Relaxed structures: Ta2NbAl9

In Ta2NbAl9, every Nb atom was replaced by Ti, V or W. Each began in the structure of Ta2NbAl9, and the atoms and the lattice relaxed within its symmetry.

Ta2TiAl9 (Fmmm), relaxed in PBE (GPAW):
{"group": "Fmmm", "cell": {"a": 5.451, "b": 8.604, "c": 16.348}, "sites": [["Al", "4a", 0, 0, 0], ["Al", "8f", 0.25, 0.25, 0.25], ["Al", "8i", 0, 0, 0.3351], ["Al", "16j", 0.25, 0.25, 0.0831], ["Ta", "8i", 0, 0, 0.1671], ["Ti", "4b", 0, 0, 0.5]]}

Ta2TiAl9 (Fmmm), relaxed in PBEsol (CP2K):
{"group": "Fmmm", "cell": {"a": 5.428, "b": 8.569, "c": 16.277}, "sites": [["Al", "4a", 0, 0, 0], ["Al", "8f", 0.25, 0.25, 0.25], ["Al", "8i", 0, 0, 0.3351], ["Al", "16j", 0.25, 0.25, 0.0831], ["Ta", "8i", 0, 0, 0.1672], ["Ti", "4b", 0, 0, 0.5]]}

Ta2VAl9 (Fmmm), relaxed in PBEsol (CP2K):
{"group": "Fmmm", "cell": {"a": 5.401, "b": 8.469, "c": 16.187}, "sites": [["Al", "4a", 0, 0, 0], ["Al", "8f", 0.25, 0.25, 0.25], ["Al", "8i", 0, 0, 0.3366], ["Al", "16j", 0.25, 0.25, 0.0824], ["Ta", "8i", 0, 0, 0.1668], ["V", "4b", 0, 0, 0.5]]}

Ta2WAl9 (Fmmm), relaxed in PBEsol (CP2K):
{"group": "Fmmm", "cell": {"a": 5.421, "b": 8.451, "c": 16.259}, "sites": [["Al", "4a", 0, 0, 0], ["Al", "8f", 0.25, 0.25, 0.25], ["Al", "8i", 0, 0, 0.3344], ["Al", "16j", 0.25, 0.25, 0.083], ["Ta", "8i", 0, 0, 0.1661], ["W", "4b", 0, 0, 0.5]]}
